Relaxed structures: HfAu4Ga

Films of HfAu4Ga with (100) faces were cut to different thicknesses. Each has the bulk's composition, and bare surfaces. Indices refer to the conventional cell of the ordered crystal (Cmmm). On the tetragonal axes of the simpler crystal in which Ga and Hf aren't told apart, (100) is of the type {110}. The in-plane lattice was held at the bulk's, and all atoms relaxed.

HfAu4Ga (Cmmm), relaxed in r2SCAN:
{"group": "Cmmm", "cell": {"a": 4.94, "b": 8.696, "c": 4.931}, "sites": [["Au", "4i", 0, 0.3348, 0], ["Au", "4j", 0, 0.1634, 0.5], ["Ga", "2c", 0, 0.5, 0.5], ["Hf", "2a", 0, 0, 0]]}

The (100) surface of HfAu4Ga (Cmmm), 4.9 Å film, relaxed in r2SCAN:
12
Lattice="8.6958 0 0 0 4.9307 0 0 0 15.449" pbc="T T F"
Au 1.499 0 6.251
Au 7.197 0 6.251
Au 2.942 2.465 6.346
Au 5.754 2.465 6.346
Ga 0 2.465 6.587
Hf 4.348 0 6.92
Hf 0 0 8.529
Ga 4.348 2.465 8.862
Au 1.406 2.465 9.103
Au 7.289 2.465 9.103
Au 2.849 0 9.198
Au 5.847 0 9.198

The (100) surface of HfAu4Ga (Cmmm), 4.9 Å film, relaxed in PBEsol:
12
Lattice="8.6536 0 0 0 4.8921 0 0 0 15.449" pbc="T T F"
Au 1.478 0 6.279
Au 7.176 0 6.279
Au 2.926 2.446 6.396
Au 5.727 2.446 6.396
Ga 0 2.446 6.577
Hf 4.327 0 6.901
Hf 0 0 8.548
Ga 4.327 2.446 8.872
Au 1.4 2.446 9.053
Au 7.253 2.446 9.053
Au 2.849 0 9.17
Au 5.805 0 9.17

The (100) surface of HfAu4Ga (Cmmm), 7.3 Å film, relaxed in r2SCAN:
18
Lattice="8.6958 0 0 0 4.9307 0 0 0 17.8981" pbc="T T F"
Au 1.422 0 6.437
Au 7.274 0 6.437
Ga 0 2.465 6.425
Au 2.924 2.465 6.393
Au 5.772 2.465 6.393
Hf 4.348 0 6.615
Hf 0 0 8.949
Au 2.888 0 8.949
Au 5.808 0 8.949
Au 1.402 2.465 8.949
Ga 4.348 2.465 8.949
Au 7.294 2.465 8.949
Hf 4.348 0 11.283
Au 1.422 0 11.461
Au 7.274 0 11.461
Ga 0 2.465 11.473
Au 2.924 2.465 11.506
Au 5.772 2.465 11.506

The (100) surface of HfAu4Ga (Cmmm), 7.3 Å film, relaxed in PBEsol:
18
Lattice="8.6536 0 0 0 4.8921 0 0 0 17.8981" pbc="T T F"
Au 1.416 0 6.475
Au 7.238 0 6.475
Ga 0 2.446 6.457
Au 2.914 2.446 6.469
Au 5.74 2.446 6.469
Hf 4.327 0 6.605
Hf 0 0 8.949
Au 2.885 0 8.949
Au 5.768 0 8.949
Au 1.395 2.446 8.949
Ga 4.327 2.446 8.949
Au 7.259 2.446 8.949
Hf 4.327 0 11.293
Au 1.416 0 11.423
Au 7.238 0 11.423
Ga 0 2.446 11.441
Au 2.914 2.446 11.429
Au 5.74 2.446 11.429

The (100) surface of HfAu4Ga (Cmmm), 9.8 Å film, relaxed in r2SCAN:
24
Lattice="8.6958 0 0 0 4.9307 0 0 0 20.3471" pbc="T T F"
Au 1.433 0 6.408
Au 7.263 0 6.408
Ga 0 2.465 6.446
Au 2.912 2.465 6.371
Au 5.784 2.465 6.371
Hf 4.348 0 6.577
Hf 0 0 8.819
Ga 4.348 2.465 8.763
Au 2.92 0 8.964
Au 5.776 0 8.964
Au 1.391 2.465 9.01
Au 7.304 2.465 9.01
Au 2.956 2.465 11.337
Au 5.739 2.465 11.337
Au 1.428 0 11.383
Au 7.268 0 11.383
Hf 4.348 0 11.528
Ga 0 2.465 11.584
Hf 0 0 13.77
Au 2.915 0 13.939
Au 5.781 0 13.939
Ga 4.348 2.465 13.901
Au 1.436 2.465 13.976
Au 7.259 2.465 13.976

The (100) surface of HfAu4Ga (Cmmm), 9.8 Å film, relaxed in PBEsol:
24
Lattice="8.6536 0 0 0 4.8921 0 0 0 20.3471" pbc="T T F"
Au 1.426 0 6.453
Au 7.228 0 6.453
Ga 0 2.446 6.487
Au 2.901 2.446 6.461
Au 5.752 2.446 6.461
Hf 4.327 0 6.588
Hf 0 0 8.848
Ga 4.327 2.446 8.831
Au 2.903 0 8.97
Au 5.75 0 8.97
Au 1.39 2.446 9.015
Au 7.264 2.446 9.015
Au 2.937 2.446 11.332
Au 5.717 2.446 11.332
Au 1.424 0 11.377
Au 7.23 0 11.377
Hf 4.327 0 11.499
Ga 0 2.446 11.516
Hf 0 0 13.759
Au 2.901 0 13.894
Au 5.753 0 13.894
Au 1.426 2.446 13.887
Ga 4.327 2.446 13.86
Au 7.228 2.446 13.887
